Relaxed structures: SnSi2Ge3

In SnSi2Ge3, a fraction x of the Sn atoms was replaced by Pb. Every composition used one cell of 12 atoms with 2 of these sites, and the atoms and the lattice relaxed.

SnSi2Ge3 (F222), relaxed in PBE (VASP):
{"group": "F222", "cell": {"a": 5.779, "b": 5.782, "c": 17.482}, "sites": [["Ge", "4d", 0.25, 0.25, 0.75], ["Ge", "8h", 0.25, 0.25, 0.0944], ["Si", "8g", 0, 0, 0.3284], ["Sn", "4a", 0, 0, 0]]}

SnPbSi4Ge6 (C222), relaxed in PBE (VASP):
{"group": "C222", "cell": {"a": 5.803, "b": 17.65, "c": 5.804}, "sites": [["Ge", "4k", 0.25, 0.25, 0.7526], ["Ge", "8l", 0.2461, 0.4038, 0.2548], ["Pb", "2a", 0, 0, 0], ["Si", "4g", 0, 0.3281, 0], ["Si", "4h", 0, 0.1729, 0.5], ["Sn", "2c", 0, 0.5, 0.5]]}

PbSi2Ge3 (F222), relaxed in PBE (VASP):
{"group": "F222", "cell": {"a": 5.819, "b": 5.82, "c": 17.902}, "sites": [["Ge", "4d", 0.25, 0.25, 0.75], ["Ge", "8h", 0.25, 0.25, 0.0984], ["Pb", "4a", 0, 0, 0], ["Si", "8g", 0, 0, 0.3266]]}
